Relaxed structures: MgZn5SSe5

One point defect at a time was put into MgZn5SSe5: Zn vacancy (site 1 of 5); Se vacancy (site 2 of 5); Se vacancy (site 3 of 5). The perfect cell has 36 atoms. Its lattice was held, and the atoms relaxed.

MgZn5SSe5 (Cm), relaxed in r2SCAN+D3(BJ):
{"group": "Cm", "cell": {"a": 17.346, "b": 3.981, "c": 7.986, "beta": 103.24}, "sites": [["Mg", "2a", 0.4973, 0.5, 0.9894], ["S", "2a", 0.4137, 0.5, 0.6992], ["Se", "2a", 0.0811, 0.5, 0.5449], ["Se", "2a", 0.0888, 0.5, 0.0414], ["Se", "2a", 0.249, 0, 0.3798], ["Se", "2a", 0.2542, 0, 0.8722], ["Se", "2a", 0.4142, 0.5, 0.2141], ["Zn", "2a", 0.1655, 0.5, 0.338], ["Zn", "2a", 0.1705, 0.5, 0.8307], ["Zn", "2a", 0.3308, 0, 0.1699], ["Zn", "2a", 0.3383, 0, 0.664], ["Zn", "2a", 0.4965, 0.5, 0.5063]]}

A neutral Zn vacancy (site 1 of 5) in MgZn5SSe5 (Cm), 36-atom cell, spin-polarized, relaxed in r2SCAN:
35
Lattice="-1.8374 -4.0019 7.813 8.7234 -6.0028 -0.0009 8.7234 6.0028 -0.0009" pbc="T T T"
Mg 8.755 -2.003 0.089
Mg 8.698 2.064 0.074
Mg 8.698 5.941 0.071
Se 4.055 -1.992 1.007
Se 12.786 -0.011 0.998
Se 4.06 2.003 1.003
Zn 5.435 -4 1.324
Zn 14.24 -2.011 1.274
Zn 5.469 0.007 1.378
S 9.673 -6.005 2.339
S 9.67 2.004 2.349
S 9.676 -1.999 2.365
Zn 10.922 0.005 2.615
Zn 10.947 -4.009 2.665
Zn 2.215 -1.995 2.671
Se 6.475 -3.997 3.564
Se 15.199 -2.007 3.56
Se 6.411 0.002 3.616
Zn 7.853 1.95 3.843
Zn 7.888 -6.005 3.858
Zn 7.85 -1.948 3.85
Se 11.965 0.002 4.844
Se 11.997 -4.06 4.855
Se 3.273 -1.95 4.858
Zn 4.602 -3.956 5.176
Zn 13.319 -2.048 5.165
Se 8.788 -6.004 6.144
Se 0.056 -3.999 6.136
Se 8.781 -2.001 6.139
Zn 10.195 -4.004 6.462
Zn 1.473 -2.001 6.469
Zn 10.15 0.003 6.49
Se 5.337 -0.001 7.35
Se 5.409 -8.005 7.484
Se 5.411 -4.001 7.491

A neutral Zn vacancy (site 1 of 5) in MgZn5SSe5 (Cm), 36-atom cell, spin-polarized, relaxed in PBEsol (doubtful):
35
Lattice="-1.8282 -3.9794 7.7767 8.6789 -5.9691 -0.0012 8.6789 5.9691 -0.0012" pbc="T T T"
Mg 8.714 -1.994 0.094
Mg 8.648 2.073 0.078
Mg 8.644 5.889 0.075
Se 4.03 -1.976 1.009
Se 12.719 -0.014 0.987
Se 4.037 1.991 1
Zn 5.403 -3.975 1.322
Zn 14.179 -1.999 1.256
Zn 5.448 0.009 1.393
S 9.628 -5.974 2.337
S 9.626 1.996 2.349
S 9.635 -1.991 2.367
Zn 10.866 0.005 2.603
Zn 10.896 -3.986 2.671
Zn 2.209 -1.986 2.682
Se 6.441 -3.971 3.55
Se 15.119 -2.001 3.537
Se 6.342 0.003 3.642
Zn 7.846 -5.971 3.838
Zn 7.804 -1.922 3.825
Zn 7.809 1.927 3.819
Se 11.97 -4.092 4.836
Se 3.294 -1.887 4.845
Se 11.907 0.002 4.819
Zn 4.563 -3.922 5.148
Zn 13.234 -2.051 5.127
Se 8.754 -5.972 6.109
Se 0.06 -3.974 6.102
Se 8.74 -1.99 6.103
Zn 10.158 -3.975 6.416
Zn 1.485 -1.993 6.427
Zn 10.101 0.003 6.459
Se 5.266 -0.002 7.245
Se 5.364 -7.965 7.439
Se 5.369 -3.975 7.456

A neutral Zn vacancy (site 1 of 5) in MgZn5SSe5 (Cm), 36-atom cell, spin-polarized, relaxed in r2SCAN+D3(BJ):
35
Lattice="-1.8275 -3.9807 7.7737 8.6731 -5.9711 -0.0018 8.6731 5.9711 -0.0018" pbc="T T T"
Mg 8.706 -1.993 0.092
Mg 8.649 2.059 0.072
Mg 8.646 5.904 0.064
Se 4.03 -1.98 1.004
Se 12.712 -0.012 0.989
Se 4.035 1.993 0.998
Zn 5.403 -3.978 1.317
Zn 14.163 -2 1.255
Zn 5.437 0.008 1.384
S 9.614 -5.975 2.322
S 9.613 1.995 2.337
S 9.62 -1.99 2.357
Zn 10.858 0.005 2.601
Zn 10.882 -3.99 2.655
Zn 2.202 -1.984 2.665
Se 6.436 -3.975 3.547
Se 15.11 -1.998 3.533
Se 6.347 0.002 3.625
Zn 7.84 -5.973 3.836
Zn 7.797 -1.93 3.832
Zn 7.801 1.933 3.822
Se 11.945 -4.067 4.829
Se 3.273 -1.91 4.836
Se 11.899 0.003 4.818
Zn 13.239 -2.045 5.132
Zn 4.572 -3.928 5.154
Se 8.735 -5.973 6.112
Se 0.057 -3.975 6.103
Se 8.732 -1.993 6.108
Zn 10.142 -3.985 6.422
Zn 1.472 -1.989 6.43
Zn 10.093 0.003 6.456
Se 5.298 -0.001 7.282
Se 5.377 -7.964 7.443
Se 5.378 -3.979 7.461

A neutral Se vacancy (site 2 of 5) in MgZn5SSe5 (Cm), 36-atom cell, relaxed in r2SCAN:
35
Lattice="-1.8374 -4.0019 7.813 8.7234 -6.0028 -0.0009 8.7234 6.0028 -0.0009" pbc="T T T"
Mg 8.841 1.978 0.007
Mg 0.007 -0.034 0.082
Se 12.825 0 0.925
Se 4.061 -2.01 0.995
Se 4.054 2.01 1.04
Zn 5.464 -4.011 1.349
Zn 14.194 -1.965 1.413
Zn 5.435 -0.023 1.407
Zn 10.7 -3.993 2.24
S 9.605 -1.969 2.32
S 9.677 1.999 2.34
S 9.622 -6.024 2.384
Zn 10.977 0.008 2.595
Zn 2.241 -2.017 2.662
Se 6.452 -3.998 3.599
Se 15.089 -2.06 3.688
Se 6.346 0.056 3.687
Zn 7.862 1.992 3.849
Zn 7.817 -1.962 3.932
Zn 7.812 -6.032 3.957
Se 12.001 -0.121 4.827
Se 3.269 -1.881 4.877
Zn 4.571 -4.001 5.194
Zn 13.08 -2.445 5.282
Zn 4.332 0.466 5.303
Se 8.944 -5.885 6.125
Se 0.068 -4.011 6.15
Se 8.956 -2.123 6.098
Zn 10.774 -4.005 6.18
Zn 10.166 -0.02 6.444
Zn 1.421 -1.99 6.464
Se 5.429 -8.007 7.487
Se 5.385 -3.976 7.516
Se 5.398 -0.029 7.512
Mg 6.947 -5.952 7.781

A neutral Se vacancy (site 2 of 5) in MgZn5SSe5 (Cm), 36-atom cell, relaxed in PBEsol:
35
Lattice="-1.8282 -3.9794 7.7767 8.6789 -5.9691 -0.0012 8.6789 5.9691 -0.0012" pbc="T T T"
Mg 8.808 1.965 0.003
Mg 0.006 -0.033 0.086
Se 12.751 0.001 0.909
Se 4.034 -2 0.989
Se 4.032 2 1.035
Zn 5.431 -3.989 1.345
Zn 14.116 -1.951 1.412
Zn 5.4 -0.023 1.408
Zn 10.643 -3.971 2.239
S 9.553 -1.953 2.319
S 9.631 1.989 2.337
S 9.572 -5.995 2.388
Zn 10.918 0.008 2.583
Zn 2.227 -2.004 2.653
Se 6.419 -3.976 3.583
Se 15.003 -2.051 3.679
Se 6.308 0.057 3.679
Zn 7.822 1.982 3.828
Zn 7.769 -6.001 3.943
Zn 7.776 -1.95 3.914
Se 11.951 -0.13 4.799
Se 3.261 -1.862 4.855
Zn 4.547 -3.979 5.168
Zn 13.001 -2.458 5.252
Zn 4.308 0.477 5.273
Se 8.921 -5.837 6.09
Se 0.074 -3.988 6.113
Zn 10.739 -3.98 6.138
Se 8.932 -2.122 6.06
Zn 1.419 -1.978 6.435
Zn 10.122 -0.019 6.408
Se 5.383 -7.958 7.443
Se 5.342 -3.951 7.483
Se 5.353 -0.033 7.473
Mg 6.92 -5.917 7.74

A neutral Se vacancy (site 2 of 5) in MgZn5SSe5 (Cm), 36-atom cell, relaxed in r2SCAN+D3(BJ):
35
Lattice="-1.8275 -3.9807 7.7737 8.6731 -5.9711 -0.0018 8.6731 5.9711 -0.0018" pbc="T T T"
Mg 8.794 1.969 0.002
Mg 0.01 -0.031 0.086
Se 12.748 0 0.908
Se 4.036 -2 0.99
Se 4.031 2 1.044
Zn 5.435 -3.99 1.337
Zn 14.116 -1.953 1.402
Zn 5.405 -0.023 1.402
Zn 10.644 -3.971 2.255
S 9.547 -1.956 2.311
S 9.621 1.99 2.325
S 9.565 -5.994 2.38
Zn 10.913 0.008 2.577
Zn 2.227 -2.006 2.651
Se 6.414 -3.977 3.579
Se 14.995 -2.052 3.672
Se 6.304 0.058 3.675
Zn 7.818 1.982 3.828
Zn 7.76 -6.005 3.941
Zn 7.766 -1.949 3.912
Se 11.939 -0.129 4.797
Se 3.255 -1.863 4.855
Zn 4.542 -3.979 5.167
Zn 12.989 -2.463 5.243
Zn 4.297 0.487 5.267
Se 8.897 -5.849 6.095
Se 0.069 -3.989 6.12
Zn 10.709 -3.984 6.136
Se 8.909 -2.116 6.065
Zn 1.417 -1.979 6.439
Zn 10.114 -0.019 6.408
Se 5.395 -7.964 7.436
Se 5.354 -3.955 7.479
Se 5.366 -0.027 7.465
Mg 6.909 -5.923 7.741

A neutral Se vacancy (site 3 of 5) in MgZn5SSe5 (Cm), 36-atom cell, relaxed in r2SCAN:
35
Lattice="-1.8374 -4.0019 7.813 8.7234 -6.0028 -0.0009 8.7234 6.0028 -0.0009" pbc="T T T"
Mg 0.079 -0.002 0.026
Mg 8.796 1.996 0.047
Se 4.043 -1.982 1.004
Se 12.794 -0.02 0.969
Se 4.063 2.005 0.99
Zn 5.438 -3.98 1.259
Zn 14.167 -2.016 1.349
Zn 5.492 -0.005 1.293
S 9.71 -2.004 2.321
S 9.691 1.997 2.347
S 9.673 -5.995 2.36
Zn 10.969 0 2.62
Zn 10.986 -3.979 2.67
Zn 2.218 -2.02 2.682
Zn 7.663 -5.992 3.434
Se 6.405 -3.958 3.564
Se 15.161 -2.038 3.621
Se 6.508 0.004 3.559
Zn 7.929 -1.999 3.882
Zn 7.941 1.992 3.919
Se 11.881 -4.067 4.939
Se 3.152 -1.934 4.939
Se 11.927 -0.002 4.875
Zn 4.524 -3.97 5.238
Zn 4.641 -0.001 5.162
Zn 13.248 -2.032 5.251
Se 8.849 -2.176 6.142
Se 0.144 -3.833 6.166
Zn 9.951 -7.364 6.537
Zn 9.949 -4.628 6.524
Zn 10.076 -0.008 6.491
Se 5.506 -7.947 7.495
Se 5.514 -4.068 7.475
Se 5.44 -0.002 7.506
Mg 7.2 -6.008 7.765

A neutral Se vacancy (site 3 of 5) in MgZn5SSe5 (Cm), 36-atom cell, relaxed in PBEsol:
35
Lattice="-1.8282 -3.9794 7.7767 8.6789 -5.9691 -0.0012 8.6789 5.9691 -0.0012" pbc="T T T"
Mg 0.076 0.002 0.034
Mg 8.75 1.981 0.044
Se 4.016 -1.97 1.004
Se 12.721 -0.016 0.961
Se 4.036 1.99 0.985
Zn 5.414 -3.955 1.253
Zn 14.086 -2.003 1.346
Zn 5.468 -0.009 1.285
S 9.658 -1.993 2.302
S 9.642 1.986 2.345
S 9.627 -5.961 2.367
Zn 10.905 -0.004 2.607
Zn 10.921 -3.953 2.659
Zn 2.2 -2.008 2.674
Zn 7.621 -5.959 3.432
Se 6.364 -3.929 3.549
Se 6.474 0.005 3.542
Se 15.073 -2.034 3.606
Zn 7.889 -1.989 3.851
Zn 7.898 1.983 3.901
Se 11.865 -0.002 4.85
Se 11.813 -4.047 4.919
Se 3.129 -1.922 4.923
Zn 4.617 -0.001 5.136
Zn 4.5 -3.947 5.22
Zn 13.178 -2.022 5.235
Se 0.155 -3.801 6.136
Se 8.815 -2.172 6.102
Zn 9.9 -7.343 6.508
Zn 9.897 -4.584 6.492
Zn 10.029 -0.009 6.463
Se 5.487 -4.064 7.44
Se 5.477 -7.883 7.463
Se 5.395 -0.002 7.47
Mg 7.242 -5.975 7.673

A neutral Se vacancy (site 3 of 5) in MgZn5SSe5 (Cm), 36-atom cell, relaxed in r2SCAN+D3(BJ):
35
Lattice="-1.8275 -3.9807 7.7737 8.6731 -5.9711 -0.0018 8.6731 5.9711 -0.0018" pbc="T T T"
Mg 0.079 0.001 0.037
Mg 8.745 1.983 0.045
Se 4.019 -1.972 1.001
Se 12.717 -0.019 0.953
Se 4.038 1.994 0.977
Zn 5.412 -3.96 1.251
Zn 14.084 -2.003 1.343
Zn 5.464 -0.005 1.28
S 9.651 -1.994 2.295
S 9.633 1.987 2.335
S 9.619 -5.963 2.358
Zn 10.903 -0.002 2.601
Zn 10.923 -3.955 2.654
Zn 2.204 -2.009 2.671
Zn 7.625 -5.96 3.446
Se 6.468 0.005 3.539
Se 6.364 -3.936 3.55
Se 15.069 -2.028 3.608
Zn 7.882 -1.989 3.851
Zn 7.891 1.982 3.899
Se 11.857 -0.002 4.847
Se 11.804 -4.047 4.917
Se 3.126 -1.923 4.922
Zn 4.615 -0.001 5.138
Zn 4.495 -3.947 5.218
Zn 13.168 -2.025 5.233
Se 0.143 -3.807 6.139
Se 8.797 -2.169 6.105
Zn 9.875 -7.331 6.496
Zn 9.872 -4.6 6.48
Zn 10.018 -0.01 6.459
Se 5.491 -4.056 7.437
Se 5.483 -7.895 7.461
Se 5.41 -0.001 7.47
Mg 7.201 -5.977 7.688
